Hexagonal InScAsI from first principles

InScAsI was derived from InGaAsI (P-6m2; itself made from GaSe by substitution) by replacing Ga by Sc.

How was it computed?
The geometry is from rev-vdW-DF2 (VASP, 450 eV cutoff) under symmetry constraints.

Computing times, on virtual CPUs of a shared server
Method | k-points | One run
rev-vdW-DF2 (VASP) | 11×11×2 | 2.8 min on 12 CPUs
MS2 (VASP) | 11×11×2 | 26 min on 2 CPUs
One run is the wall time to compute the 8-atom cell from scratch, at fixed geometry with those k-points, plus any analysis of its bands, orbitals and charges, which differs between methods.

An atom moved by 1.0 Å as the cell relaxed, so its bonds may not be those that it was built with. A machine-learned potential finds that this structure, once disturbed, distorts and gains at least 29 meV per atom. The density of states is a broadened average over interpolated bands, and can be 20% or more from the value at the Fermi level itself. The formation energy's elemental references include the I2 molecule.

Where are the atoms?
data_InScAsI
_symmetry_space_group_name_H-M 'P-6m2'
_symmetry_Int_Tables_number 187
_cell_length_a 4.005
_cell_length_b 4.005
_cell_length_c 18.518
_cell_angle_alpha 90
_cell_angle_beta 90
_cell_angle_gamma 120
loop_
_atom_site_label
_atom_site_fract_x
_atom_site_fract_y
_atom_site_fract_z
Sc1 0 0 0.1331
As1 0.6667 0.3333 0.0651
In1 0.6667 0.3333 0.4205
I1 0.3333 0.6667 0.2391

What does the calculation predict?
Property | rev-vdW-DF2
Formation energy (eV/atom) | −0.669
Volume per atom (Å³) | 32.16
Density of states at E_F (states/eV per atom) | 0.44

It has no band gap in rev-vdW-DF2, and the states at the Fermi level are mainly Sc d and In p. Local-orbital LDA in the program SIESTA disagrees on the volume per atom, giving 29.09 Å³.